Relaxed structures: MgO

Shear strain was applied to MgO between [001] and [110]. The strain is the decrease of the right angle between them, in hundredths of a radian. Only the atoms relaxed in the strained cells.

MgO (Fm-3m), relaxed in PBE+D4 (VASP):
{"group": "Fm-3m", "cell": {"a": 4.219}, "sites": [["Mg", "4a", 0, 0, 0], ["O", "4b", 0, 0, 0.5]]}

MgO (Fm-3m), +1.5% shear strain between [001] and [110], relaxed in PBEsol (Quantum ESPRESSO):
{"group": "C2/m", "cell": {"a": 5.128, "b": 2.981, "c": 2.982, "beta": 124.69}, "sites": [["Mg", "2a", 0, 0, 0], ["O", "2d", 0, 0.5, 0.5]]}

MgO (Fm-3m), +1.5% shear strain between [001] and [110], relaxed in PBE+D4 (VASP):
{"group": "C2/m", "cell": {"a": 5.131, "b": 2.983, "c": 2.984, "beta": 124.69}, "sites": [["Mg", "2a", 0, 0, 0], ["O", "2d", 0, 0.5, 0.5]]}

MgO (Fm-3m), +1.5% shear strain between [001] and [110], relaxed in PBE+D3(BJ) (CP2K):
{"group": "C2/m", "cell": {"a": 5.125, "b": 2.98, "c": 2.98, "beta": 124.69}, "sites": [["Mg", "2a", 0, 0, 0], ["O", "2d", 0, 0.5, 0.5]]}

MgO (Fm-3m), +3% shear strain between [001] and [110], relaxed in PBEsol (Quantum ESPRESSO):
{"group": "C2/m", "cell": {"a": 5.091, "b": 2.981, "c": 2.982, "beta": 124.11}, "sites": [["Mg", "2a", 0, 0, 0], ["O", "2d", 0, 0.5, 0.5]]}

MgO (Fm-3m), +3% shear strain between [001] and [110], relaxed in PBE+D4 (VASP):
{"group": "C2/m", "cell": {"a": 5.094, "b": 2.983, "c": 2.984, "beta": 124.11}, "sites": [["Mg", "2a", 0, 0, 0], ["O", "2d", 0, 0.5, 0.5]]}

MgO (Fm-3m), +3% shear strain between [001] and [110], relaxed in PBE+D3(BJ) (CP2K):
{"group": "C2/m", "cell": {"a": 5.088, "b": 2.98, "c": 2.98, "beta": 124.11}, "sites": [["Mg", "2a", 0, 0, 0], ["O", "2d", 0, 0.5, 0.5]]}

MgO (Fm-3m), +4.5% shear strain between [001] and [110], relaxed in PBEsol (Quantum ESPRESSO):
{"group": "C2/m", "cell": {"a": 5.055, "b": 2.981, "c": 2.982, "beta": 123.54}, "sites": [["Mg", "2a", 0, 0, 0], ["O", "2d", 0, 0.5, 0.5]]}

MgO (Fm-3m), +4.5% shear strain between [001] and [110], relaxed in PBE+D4 (VASP):
{"group": "C2/m", "cell": {"a": 5.058, "b": 2.983, "c": 2.984, "beta": 123.54}, "sites": [["Mg", "2a", 0, 0, 0], ["O", "2d", 0, 0.5, 0.5]]}

MgO (Fm-3m), +4.5% shear strain between [001] and [110], relaxed in PBE+D3(BJ) (CP2K):
{"group": "C2/m", "cell": {"a": 5.052, "b": 2.98, "c": 2.981, "beta": 123.54}, "sites": [["Mg", "2a", 0, 0, 0], ["O", "2d", 0, 0.5, 0.5]]}
